Relaxed structures: SiC

In SiC, one C atom in 16 (site 2 of 2) was replaced by B, N or P. All runs used one cell of 32 atoms, in which the atoms and the lattice relaxed.

B substituting for C (site 2 of 2) in SiC (P63mc), 1 in 16, relaxed in PBE:
{"group": "P3m1", "cell": {"a": 6.205, "c": 10.214}, "sites": [["B", "1a", 0, 0, 0.4961], ["C", "1a", 0, 0, 0.9989], ["C", "1b", "1/3", "2/3", 0.2501], ["C", "1c", "2/3", "1/3", 0.7509], ["C", "3d", 0.0002, 0.5001, 0.9993], ["C", "3d", 0.1681, 0.3362, 0.7522], ["C", "3d", 0.336, 0.168, 0.247], ["C", "3d", 0.5005, 0.001, 0.4992], ["Si", "1a", 0, 0, 0.3065], ["Si", "1a", 0, 0, 0.8121], ["Si", "1b", "1/3", "2/3", 0.0622], ["Si", "1c", "2/3", "1/3", 0.5635], ["Si", "3d", 0.0001, 0.5001, 0.814], ["Si", "3d", 0.1697, 0.3395, 0.5662], ["Si", "3d", 0.3345, 0.1672, 0.0613], ["Si", "3d", 0.5003, 0.0006, 0.3114]]}

N substituting for C (site 2 of 2) in SiC (P63mc), 1 in 16, spin-polarized, relaxed in PBE:
{"group": "P3m1", "cell": {"a": 6.18, "c": 10.108}, "sites": [["C", "1a", 0, 0, 0.9999], ["C", "1b", "1/3", "2/3", 0.2503], ["C", "1c", "2/3", "1/3", 0.7493], ["C", "3d", 0.166, 0.3319, 0.7491], ["C", "3d", 0.3321, 0.166, 0.2515], ["C", "3d", 0.5001, 0.0001, 0.9998], ["C", "3d", 0.5005, 0.0009, 0.4989], ["N", "1a", 0, 0, 0.4993], ["Si", "1a", 0, 0, 0.3105], ["Si", "1a", 0, 0, 0.8129], ["Si", "1b", "1/3", "2/3", 0.062], ["Si", "1c", "2/3", "1/3", 0.5614], ["Si", "3d", 0.1707, 0.3414, 0.5632], ["Si", "3d", 0.3329, 0.1665, 0.0623], ["Si", "3d", 0.5001, 0.0003, 0.3118], ["Si", "3d", 0.5003, 0.0006, 0.8121]]}

P substituting for C (site 2 of 2) in SiC (P63mc), 1 in 16, relaxed in PBE:
{"group": "P3m1", "cell": {"a": 6.265, "c": 10.261}, "sites": [["C", "1a", 0, 0, 0.9992], ["C", "1b", "1/3", "2/3", 0.2505], ["C", "1c", "2/3", "1/3", 0.7505], ["C", "3d", 0.0002, 0.5001, 0.9998], ["C", "3d", 0.1686, 0.3371, 0.755], ["C", "3d", 0.3372, 0.1686, 0.2454], ["C", "3d", 0.5027, 0.0054, 0.4977], ["P", "1a", 0, 0, 0.501], ["Si", "1a", 0, 0, 0.2882], ["Si", "1a", 0, 0, 0.8119], ["Si", "1b", "1/3", "2/3", 0.0627], ["Si", "1c", "2/3", "1/3", 0.5618], ["Si", "3d", 0.1893, 0.3787, 0.5718], ["Si", "3d", 0.3352, 0.1676, 0.0594], ["Si", "3d", 0.5005, 0.001, 0.815], ["Si", "3d", 0.5006, 0.0012, 0.3112]]}
